Relaxed structures: CsVCl6

In CsVCl6, every V atom was replaced by P, As, Nb or Ta. Each began in the structure of CsVCl6, and the atoms and the lattice relaxed within its symmetry.

CsVCl6 (F-43m), relaxed in PBEsol (our DFT code):
{"group": "F-43m", "cell": {"a": 10.044}, "sites": [["Cl", "24g", 0.0255, 0.25, 0.25], ["Cs", "4a", 0, 0, 0], ["V", "4c", 0.25, 0.25, 0.25]]}

CsVCl6 (F-43m), relaxed in SCAN (VASP):
{"group": "F-43m", "cell": {"a": 10.123}, "sites": [["Cl", "24g", 0.0264, 0.25, 0.25], ["Cs", "4a", 0, 0, 0], ["V", "4c", 0.25, 0.25, 0.25]]}

CsVCl6 (F-43m), relaxed in LDA (SIESTA):
{"group": "F-43m", "cell": {"a": 9.398}, "sites": [["Cl", "24g", 0.011, 0.25, 0.25], ["Cs", "4a", 0, 0, 0], ["V", "4c", 0.25, 0.25, 0.25]]}

CsPCl6 (F-43m), relaxed in PBEsol (our DFT code):
{"group": "F-43m", "cell": {"a": 10.142}, "sites": [["Cl", "24g", 0.0375, 0.25, 0.25], ["Cs", "4a", 0, 0, 0], ["P", "4c", 0.25, 0.25, 0.25]]}

CsPCl6 (F-43m), relaxed in r2SCAN (our DFT code):
{"group": "F-43m", "cell": {"a": 10.222}, "sites": [["Cl", "24g", 0.0383, 0.25, 0.25], ["Cs", "4a", 0, 0, 0], ["P", "4c", 0.25, 0.25, 0.25]]}

CsPCl6 (F-43m), relaxed in SCAN (VASP):
{"group": "F-43m", "cell": {"a": 10.14}, "sites": [["Cl", "24g", 0.0376, 0.25, 0.25], ["Cs", "4a", 0, 0, 0], ["P", "4c", 0.25, 0.25, 0.25]]}

CsPCl6 (F-43m), relaxed in MS-B86bl (VASP):
{"group": "F-43m", "cell": {"a": 10.949}, "sites": [["Cl", "24g", 0.0523, 0.25, 0.25], ["Cs", "4a", 0, 0, 0], ["P", "4c", 0.25, 0.25, 0.25]]}

CsPCl6 (F-43m), relaxed in LDA (SIESTA):
{"group": "F-43m", "cell": {"a": 9.445}, "sites": [["Cl", "24g", 0.0207, 0.25, 0.25], ["Cs", "4a", 0, 0, 0], ["P", "4c", 0.25, 0.25, 0.25]]}

CsAsCl6 (F-43m), relaxed in PBEsol (our DFT code):
{"group": "F-43m", "cell": {"a": 10.213}, "sites": [["As", "4c", 0.25, 0.25, 0.25], ["Cl", "24g", 0.0282, 0.25, 0.25], ["Cs", "4a", 0, 0, 0]]}

CsAsCl6 (F-43m), relaxed in r2SCAN (our DFT code):
{"group": "F-43m", "cell": {"a": 10.295}, "sites": [["As", "4c", 0.25, 0.25, 0.25], ["Cl", "24g", 0.0296, 0.25, 0.25], ["Cs", "4a", 0, 0, 0]]}

CsAsCl6 (F-43m), relaxed in SCAN (VASP):
{"group": "F-43m", "cell": {"a": 10.212}, "sites": [["As", "4c", 0.25, 0.25, 0.25], ["Cl", "24g", 0.0279, 0.25, 0.25], ["Cs", "4a", 0, 0, 0]]}

CsAsCl6 (F-43m), relaxed in MS-B86bl (VASP):
{"group": "F-43m", "cell": {"a": 11.089}, "sites": [["As", "4c", 0.25, 0.25, 0.25], ["Cl", "24g", 0.0442, 0.25, 0.25], ["Cs", "4a", 0, 0, 0]]}

CsAsCl6 (F-43m), relaxed in LDA (SIESTA):
{"group": "F-43m", "cell": {"a": 9.516}, "sites": [["As", "4c", 0.25, 0.25, 0.25], ["Cl", "24g", 0.0088, 0.25, 0.25], ["Cs", "4a", 0, 0, 0]]}

CsNbCl6 (F-43m), relaxed in PBEsol (our DFT code):
{"group": "F-43m", "cell": {"a": 10.244}, "sites": [["Cl", "24g", 0.0199, 0.25, 0.25], ["Cs", "4a", 0, 0, 0], ["Nb", "4c", 0.25, 0.25, 0.25]]}

CsNbCl6 (F-43m), relaxed in r2SCAN (our DFT code):
{"group": "F-43m", "cell": {"a": 10.354}, "sites": [["Cl", "24g", 0.0212, 0.25, 0.25], ["Cs", "4a", 0, 0, 0], ["Nb", "4c", 0.25, 0.25, 0.25]]}

CsNbCl6 (F-43m), relaxed in SCAN (VASP):
{"group": "F-43m", "cell": {"a": 10.212}, "sites": [["Cl", "24g", 0.0184, 0.25, 0.25], ["Cs", "4a", 0, 0, 0], ["Nb", "4c", 0.25, 0.25, 0.25]]}

CsNbCl6 (F-43m), relaxed in MS-B86bl (VASP):
{"group": "F-43m", "cell": {"a": 11.202}, "sites": [["Cl", "24g", 0.0379, 0.25, 0.25], ["Cs", "4a", 0, 0, 0], ["Nb", "4c", 0.25, 0.25, 0.25]]}

CsNbCl6 (F-43m), relaxed in LDA (SIESTA):
{"group": "F-43m", "cell": {"a": 9.592}, "sites": [["Cl", "24g", 0.0055, 0.25, 0.25], ["Cs", "4a", 0, 0, 0], ["Nb", "4c", 0.25, 0.25, 0.25]]}

CsTaCl6 (F-43m), relaxed in PBEsol (our DFT code):
{"group": "F-43m", "cell": {"a": 10.267}, "sites": [["Cl", "24g", 0.0208, 0.25, 0.25], ["Cs", "4a", 0, 0, 0], ["Ta", "4c", 0.25, 0.25, 0.25]]}

CsTaCl6 (F-43m), relaxed in r2SCAN (our DFT code):
{"group": "F-43m", "cell": {"a": 10.366}, "sites": [["Cl", "24g", 0.0221, 0.25, 0.25], ["Cs", "4a", 0, 0, 0], ["Ta", "4c", 0.25, 0.25, 0.25]]}

CsTaCl6 (F-43m), relaxed in SCAN (VASP):
{"group": "F-43m", "cell": {"a": 10.214}, "sites": [["Cl", "24g", 0.0194, 0.25, 0.25], ["Cs", "4a", 0, 0, 0], ["Ta", "4c", 0.25, 0.25, 0.25]]}

CsTaCl6 (F-43m), relaxed in MS-B86bl (VASP):
{"group": "F-43m", "cell": {"a": 11.204}, "sites": [["Cl", "24g", 0.0385, 0.25, 0.25], ["Cs", "4a", 0, 0, 0], ["Ta", "4c", 0.25, 0.25, 0.25]]}

CsTaCl6 (F-43m), relaxed in LDA (SIESTA):
{"group": "F-43m", "cell": {"a": 9.596}, "sites": [["Cl", "24g", 0.0069, 0.25, 0.25], ["Cs", "4a", 0, 0, 0], ["Ta", "4c", 0.25, 0.25, 0.25]]}

CsAsCl6 (F-43m), held on the lattice of CsVCl6, relaxed in HSE06 (our DFT code):
{"group": "F-43m", "cell": {"a": 10.437}, "sites": [["As", "4c", 0.25, 0.25, 0.25], ["Cl", "24g", 0.0342, 0.25, 0.25], ["Cs", "4a", 0, 0, 0]]}

CsAsCl6 (F-43m), held on the lattice of CsVCl6, relaxed in PBEsol (our DFT code):
{"group": "F-43m", "cell": {"a": 10.045}, "sites": [["As", "4c", 0.25, 0.25, 0.25], ["Cl", "24g", 0.0246, 0.25, 0.25], ["Cs", "4a", 0, 0, 0]]}

CsAsCl6 (F-43m), held on the lattice of CsVCl6, relaxed in r2SCAN (our DFT code):
{"group": "F-43m", "cell": {"a": 10.18}, "sites": [["As", "4c", 0.25, 0.25, 0.25], ["Cl", "24g", 0.0272, 0.25, 0.25], ["Cs", "4a", 0, 0, 0]]}

CsAsCl6 (F-43m), held on the lattice of CsVCl6, relaxed in SCAN (VASP):
{"group": "F-43m", "cell": {"a": 10.123}, "sites": [["As", "4c", 0.25, 0.25, 0.25], ["Cl", "24g", 0.026, 0.25, 0.25], ["Cs", "4a", 0, 0, 0]]}

CsAsCl6 (F-43m), held on the lattice of CsVCl6, relaxed in MS-B86bl (VASP):
{"group": "F-43m", "cell": {"a": 11.106}, "sites": [["As", "4c", 0.25, 0.25, 0.25], ["Cl", "24g", 0.0445, 0.25, 0.25], ["Cs", "4a", 0, 0, 0]]}

CsAsCl6 (F-43m), held on the lattice of CsVCl6, relaxed in LDA (SIESTA):
{"group": "F-43m", "cell": {"a": 9.397}, "sites": [["As", "4c", 0.25, 0.25, 0.25], ["Cl", "24g", 0.006, 0.25, 0.25], ["Cs", "4a", 0, 0, 0]]}
